Computed properties of Ge2SnMgO4 (P4mm)

Ge2SnMgO4 was built from Cd2SnZnO4 (P4mm; itself made from SnO by substitution) by replacing Zn by Mg, then replacing Cd by Ge.

The geometry is from rVV10 (VASP, 520 eV cutoff) under symmetry constraints. Single-point runs followed with the hybrid HSE06 (our DFT code) and r2SCAN (our DFT code).

Computing times, on virtual CPUs of a shared Intel Xeon (Granite Rapids) server
Method | k-points | One run
rVV10 (VASP) | 9×9×5 | not given
r2SCAN (our DFT code) | 9×9×5 | 66 s on 1 CPU
HSE06 (our DFT code) | 5×5×3 | 3.2 min on 1 CPU
One run is the wall time to compute the 8-atom cell from scratch, at fixed geometry with those k-points, plus any analysis of its bands, orbitals and charges, which differs between methods.

A machine-learned potential finds that this structure, once disturbed, distorts and gains at least 105 meV per atom. In rVV10, the valence edge lies off the points of symmetry and was only roughly located, which at times puts the hole mass 10% or more off. The geometry comes from the rVV10 functional, which tends to make lattice constants too large, by up to about 3%.

The crystal is tetragonal (P4mm). Its primitive cell in extended XYZ format, in Å:
8
Lattice="3.8222 0 0 0 3.8222 0 0 0 8.8078" pbc="T T T"
O 1.911 0 8.703
O 0 1.911 8.703
O 1.911 0 4.564
O 0 1.911 4.564
Mg 0 0 5.02
Ge 1.911 1.911 3.628
Ge 1.911 1.911 7.729
Sn 0 0 1.128

Mg has 4 O at 1.96 Å; Sn has 4 O at 2.27 Å; Ge has 4 O at 2.13 to 2.14 Å.

Property | rVV10 | HSE06 | r2SCAN
Band gap (eV) | 1.34 | 2.16 | 1.65
Formation energy (eV/atom) | −1.590 | n/a | n/a
Volume per atom (Å³) | 16.08 | n/a | n/a
Harmonic-mean electron mass (m_e) | 0.689 | n/a | 0.654
Harmonic-mean hole mass (m_e) | 1.05 | n/a | 1.00

In rVV10 the gap is indirect; the valence edge is mainly O p and Ge s.